Orthorhombic PtCuAl2 from first principles

This crystal was derived from PtAgAl2 (Pmm2; itself made from AgAl by substitution) by replacing Ag by Cu.

Structure relaxed by PBEsol in a DFT program. Relaxed separately: the machine-learned potential MACE-MPA-0.

Computing times, on virtual CPUs of a shared Intel Xeon (Granite Rapids) server
Method | k-points | One run
PBEsol | 13×9×8 | 59 s on 1 CPU
MACE-MPA-0 | n/a | under 1 s on 1 CPU
One run is the wall time to compute the 4-atom cell from scratch, at fixed geometry with those k-points, plus any analysis of its bands, orbitals and charges, which differs between methods.

The plasma energy is the unscreened one, from the bands' slopes on the Fermi surface, which was sampled on a fine grid of its own, and not on the k-mesh. It is not the plasmon's energy, which is shifted by transitions between bands. Among metals that have been measured, Drude fits to optical data mostly come within 10% of such values for simple and noble metals. They are up to about 40% lower for transition metals and their compounds, and lower still for strongly correlated ones. The mean over directions is a root mean square. Spin-orbit coupling can matter with Pt: in tests on metals with 5d elements, it lowered the plasma energy by 5% typically and 17% at most. The resistivity is only the part that phonons cause in a perfect, ordered crystal, by the Boltzmann equation with harmonic phonons and no thermal expansion. In tests, half of 39 compounds measured 1.2 to 2 times PBEsol's, in part from their defects. A third measured more, carbides often several times as much, and a few somewhat less. Spin-orbit coupling is left out, and can matter with Pt: in tests with Ta, W, Re, Ir and Pt, leaving it out put the resistivity 4 to 36% low. The mean over directions is the inverse of the mean conductivity, and is near a polycrystal's value.

The crystal is orthorhombic (Pmm2). Its primitive cell in extended XYZ format, in Å:
4
Lattice="2.84 0 0 0 4.0214 0 0 0 4.8877" pbc="T T T"
Al 1.42 2.011 4.862
Al 0 2.011 2.478
Cu 0 0 4.075
Pt 1.42 0 1.619

At 0 K, PBEsol finds no imaginary vibration in a supercell of 72 atoms.

Method | Formation energy (eV/atom) | Volume per atom (Å³) | Resistivity from phonons at 300 K (mean over directions), in μΩ cm | Drude plasma energy (mean over directions), in eV
PBEsol | −0.521 | 13.96 | 8.58 | 6.21
MACE-MPA-0 | −0.522 | 14.22 | n/a | n/a

It has no band gap in PBEsol. The force field EAM has no result, as it relaxes the crystal to another structure.